Relaxed structures: WO3

Superlattices of WO3 and MoO3 were built with (111) interfaces. Each has n planes of W and then n of Mo, and n was varied. Each stands free: its atoms and lattice relaxed, so the two kinds of layer share one in-plane lattice. The two pure crystals are given unstrained, in the same structure.

WO3 (Pm-3m), relaxed in LAK (VASP):
{"group": "Pm-3m", "cell": {"a": 3.82}, "sites": [["O", "3d", 0, 0, 0.5], ["W", "1a", 0, 0, 0]]}

WO3 (Pm-3m), relaxed in revPBE (SIESTA):
{"group": "Pm-3m", "cell": {"a": 3.839}, "sites": [["O", "3d", 0, 0, 0.5], ["W", "1a", 0, 0, 0]]}

MoWO6 (Fm-3m), 1 + 1 superlattice, unstable to distortion according to a learned potential, relaxed in PBE (VASP):
{"group": "Fm-3m", "cell": {"a": 7.653}, "sites": [["Mo", "4a", 0, 0, 0], ["O", "24e", 0, 0, 0.2494], ["W", "4b", 0, 0, 0.5]]}

MoWO6 (Fm-3m), 1 + 1 superlattice, unstable to distortion according to a learned potential, relaxed in LAK (VASP):
{"group": "Fm-3m", "cell": {"a": 7.634}, "sites": [["Mo", "4a", 0, 0, 0], ["O", "24e", 0, 0, 0.2496], ["W", "4b", 0, 0, 0.5]]}

MoWO6 (Fm-3m), 1 + 1 superlattice, unstable to distortion according to a learned potential, relaxed in revPBE (SIESTA):
{"group": "Fm-3m", "cell": {"a": 7.676}, "sites": [["Mo", "4a", 0, 0, 0], ["O", "24e", 0, 0, 0.2498], ["W", "4b", 0, 0, 0.5]]}

MoWO6 (R-3m), 2 + 2 superlattice, unstable to distortion according to a learned potential, relaxed in LAK (VASP):
{"group": "R-3m", "cell": {"a": 5.399, "c": 26.436}, "sites": [["Mo", "6c", 0, 0, 0.1251], ["O", "9d", 0, 0.5, 0.5], ["O", "9e", 0, 0.5, 0], ["O", "18h", 0.0002, 0.5001, 0.7502], ["W", "6c", 0, 0, 0.3751]]}

MoWO6 (R-3m), 2 + 2 superlattice, unstable to distortion according to a learned potential, relaxed in revPBE (SIESTA):
{"group": "R-3m", "cell": {"a": 5.428, "c": 26.572}, "sites": [["Mo", "6c", 0, 0, 0.1252], ["O", "9d", 0, 0.5, 0.5], ["O", "9e", 0, 0.5, 0], ["O", "18h", 0, 0.5, 0.7501], ["W", "6c", 0, 0, 0.3752]]}

MoO3 (Pm-3m), unstable to distortion according to a learned potential, relaxed in PBE (VASP):
{"group": "Pm-3m", "cell": {"a": 3.819}, "sites": [["Mo", "1a", 0, 0, 0], ["O", "3d", 0, 0, 0.5]]}

MoO3 (Pm-3m), unstable to distortion according to a learned potential, relaxed in LAK (VASP):
{"group": "Pm-3m", "cell": {"a": 3.813}, "sites": [["Mo", "1a", 0, 0, 0], ["O", "3d", 0, 0, 0.5]]}

MoO3 (Pm-3m), unstable to distortion according to a learned potential, relaxed in revPBE (SIESTA):
{"group": "Pm-3m", "cell": {"a": 3.834}, "sites": [["Mo", "1a", 0, 0, 0], ["O", "3d", 0, 0, 0.5]]}
